Pb2SnTi3O9 (P4/mmm)

The starting structure is that of PbTiO3 (Pm-3m), with 1/3 of the Pb replaced by Sn in one ordered arrangement.

We optimised the atoms and lattice with plane-wave PBE in VASP, keeping the symmetry. We then ran the hybrid PBE0 (VASP) and r2SCAN (VASP) on the result. For comparison we relaxed it with the machine-learned potential MACE-MPA-0.

Computing times, on virtual CPUs of a shared server
Method | k-points | One run
PBE (VASP) | 6×6×2 | 3.6 min on 2 CPUs
r2SCAN (VASP) | 6×6×2 | 10 min on 2 CPUs
PBE0 (VASP) | 4×4×1 | 12 min on 4 CPUs
MACE-MPA-0 | n/a | under 1 s on 1 CPU
One run is the wall time to compute the 15-atom cell from scratch, at fixed geometry with those k-points, plus any analysis of its bands, orbitals and charges, which differs between methods.

A machine-learned potential finds that this structure, once disturbed, distorts and gains at least 63 meV per atom. Spin-orbit coupling is left out of the properties listed below, though the crystal holds Pb.

Property | Method and value
Band gap (eV) | PBE gives 1.35, PBE0 gives 3.08, r2SCAN gives 1.62
Formation energy (eV/atom) | PBE gives −2.270, MACE-MPA-0 gives −2.406
Volume per atom (Å³) | PBE gives 12.43, MACE-MPA-0 gives 12.48
Harmonic-mean hole mass (m_e) | PBE gives 0.45

In PBE the gap is nearly direct; the valence edge is mainly O p and Sn s; the conduction edge is mainly Ti d.

At 0 K, MACE-MPA-0 finds it unstable, with imaginary vibration at the zone centre (down to 181i cm⁻¹).

The crystal is tetragonal (P4/mmm). Its primitive cell in POSCAR format:
Pb2SnTi3O9
1.0
3.9616 0 0
0 3.9616 0
0 0 11.8836
O Ti Sn Pb
9 3 1 2
Direct
0.5 0 0
0.5 0.5 0.8328
0 0.5 0
0.5 0 0.3353
0.5 0.5 0.1672
0 0.5 0.3353
0.5 0 0.6647
0.5 0.5 0.5
0 0.5 0.6647
0.5 0.5 0
0.5 0.5 0.3346
0.5 0.5 0.6654
0 0 0.5
0 0 0.8328
0 0 0.1672

Ti has 6 O at 1.97 to 1.99 Å.